Relaxed structures: La2Pt4SnSi3

One point defect at a time was put into La2Pt4SnSi3: Si vacancy (5-fold site); Pt-on-La antisite; La-on-Pt antisite (site 1 of 3). The perfect cell has 30 atoms. Its lattice was held, and the atoms relaxed.

La2Pt4SnSi3 (P-4m2), relaxed in PBEsol:
{"group": "P-4m2", "cell": {"a": 4.327, "c": 10.121}, "sites": [["La", "2g", 0, 0.5, 0.7558], ["Pt", "1a", 0, 0, 0], ["Pt", "1b", 0.5, 0.5, 0], ["Pt", "2g", 0, 0.5, 0.3586], ["Si", "1d", 0, 0, 0.5], ["Si", "2g", 0, 0.5, 0.1221], ["Sn", "1c", 0.5, 0.5, 0.5]]}

A neutral Si vacancy (5-fold site) in La2Pt4SnSi3 (P-4m2), 30-atom cell, relaxed in PBEsol:
29
Lattice="4.3271 4.3271 0 -4.3271 8.6543 0 0 0 10.1208" pbc="T T T"
Pt 0.003 0.007 0.025
Pt 2.147 2.169 0.025
Pt -0.003 4.32 0.025
Pt -2.164 6.491 0.014
Pt 2.18 6.485 0.025
Pt 0 8.654 0.016
Si 2.164 4.327 1.181
Si -2.154 8.655 1.225
Si 2.154 8.654 1.225
La -0.012 6.489 2.424
La 0.012 10.819 2.424
La 0 2.164 2.461
Pt -2.154 4.329 3.624
Pt 2.164 4.327 3.563
Pt -2.173 8.652 3.624
Sn 2.081 6.471 5.037
Sn -2.081 10.837 5.037
Si -0.001 4.344 5.057
Sn -2.164 6.491 5.085
Si 0 8.654 5.086
Si 0.001 12.965 5.057
Pt 0 2.164 6.278
Pt -0.012 6.477 6.564
Pt 0.012 10.832 6.564
La -2.125 4.284 7.676
La 2.164 4.327 7.683
La -2.202 8.697 7.676
Si -0.002 6.5 8.94
Si 0.002 10.808 8.94

A neutral Pt-on-La antisite in La2Pt4SnSi3 (P-4m2), 30-atom cell, relaxed in PBEsol:
30
Lattice="4.3271 4.3271 0 -4.3271 8.6543 0 0 0 10.1208" pbc="T T T"
Pt 0 8.654 0.011
Pt -0.019 0.048 0.071
Pt 2.123 2.16 0.078
Pt 0.019 4.28 0.071
Pt 2.204 6.494 0.078
Si -2.164 4.355 1.236
Si -2.163 8.627 1.236
Si 2.164 4.327 1.259
Pt 0 2.164 2.003
La 0.01 6.523 2.481
La -0.01 10.786 2.481
Pt -2.031 4.301 3.606
Pt 2.164 4.327 3.612
Pt -2.296 8.68 3.606
Sn 2.096 2.167 5.032
Sn -2.164 6.491 5.049
Sn 2.231 6.488 5.032
Si 0 8.654 5.04
Si 0.027 4.323 5.072
Si 4.3 4.331 5.072
Pt 0.023 6.501 6.498
Pt -0.023 10.807 6.498
Pt 0 2.164 6.562
La 2.164 4.327 7.661
La -2.155 8.645 7.673
La 2.155 8.663 7.673
Si 0 2.164 8.909
Si 0.035 6.459 8.928
Si -0.035 10.85 8.928
Pt -2.164 6.491 10.112

A neutral La-on-Pt antisite (site 1 of 3) in La2Pt4SnSi3 (P-4m2), 30-atom cell, relaxed in PBEsol:
{"group": "C222", "cell": {"a": 6.12, "b": 18.359, "c": 10.121}, "sites": [["La", "2a", 0, 0, 0], ["La", "4k", 0.25, 0.25, 0.7535], ["La", "8l", 0.2494, 0.4139, 0.2511], ["Pt", "2b", 0, 0.5, 0], ["Pt", "4g", 0, 0.1635, 0], ["Pt", "4g", 0, 0.3234, 0], ["Pt", "4k", 0.25, 0.25, 0.3623], ["Pt", "8l", 0.2472, 0.0822, 0.6364], ["Si", "2d", 0, 0, 0.5], ["Si", "4h", 0, 0.3336, 0.5], ["Si", "4k", 0.25, 0.25, 0.1267], ["Si", "8l", 0.2108, 0.4042, 0.8669], ["Sn", "2c", 0, 0.5, 0.5], ["Sn", "4h", 0, 0.1673, 0.5]]}
